Crystal record: Au2ZnGeTe4 (I-4)

This crystal was built from Cu2ZnGeTe4 (I-4) by replacing Cu by Au.

How was it computed?
r2SCAN: meta-GGA DFT (our DFT code), gave the structure
PBEsol: plane-wave DFT (our DFT code), relaxed for itself

Computing times, on virtual CPUs of a shared AMD EPYC server
Method | k-points | One run
r2SCAN (our DFT code) | 6×6×6 | 2.3 min on 1 CPU
PBEsol (our DFT code) | 6×6×6 | 93 s on 1 CPU
LAK (VASP) | 6×6×6 | not given
HSE06 (our DFT code) | 3×3×3 | 2.2 min on 1 CPU
One run is the wall time to compute the 8-atom cell from scratch, at fixed geometry with those k-points, plus any analysis of its bands, orbitals and charges, which differs between methods. Semilocal runs correct the energies, forces and stresses of HSE06 (our DFT code) for a coarse k-mesh, and a single run's time leaves them out.

For the thermal conductivity, force constants were fitted to randomly displaced supercells, with k-meshes of their own, for the phonons' Boltzmann equation with three-phonon, four-phonon and isotope scattering. The crystal is perfect, ordered and at its 0 K volume, and conduction and scattering by electrons are left out. With r2SCAN or PBEsol, half of about 90 measured crystals came within a fifth and nine in ten within a factor of 2, not counting the softest and most anharmonic, for which no value is given. Heat that tunnels between modes is added, by Wigner's formula. Where a gap was too narrow for Born charges, long-range dipole forces are left out, which in tests changed a value by up to about 10%.

Where are the atoms?
The crystal is tetragonal (I-4). Its primitive cell in extended XYZ format, in Å:
8
Lattice="-3.1233 3.1233 6.1309 3.1233 -3.1233 6.1309 3.1233 3.1233 -6.1309" pbc="T T T"
Au 0 0 0
Au 3.123 0 3.065
Zn 0 0 6.131
Ge 0 3.123 3.065
Te 1.553 4.619 1.524
Te 1.496 1.57 4.607
Te 1.57 -1.496 7.655
Te 1.627 1.553 -1.524

What does the calculation predict?
Method | Formation energy (eV/atom) | Volume per atom (Å³) | Mean lattice thermal conductivity at 300 K (W/(m K)) | Bulk modulus (GPa)
r2SCAN | −0.156 | 29.90 | 0.34 | n/a
PBEsol | −0.085 | 29.28 | 0.77 | 55

It has no band gap in r2SCAN.

What is known of its stability?
At 0 K, r2SCAN finds no imaginary vibration at the zone centre, though the machine-learned potential PET-OMAD-S finds a vibration that is very soft or unstable.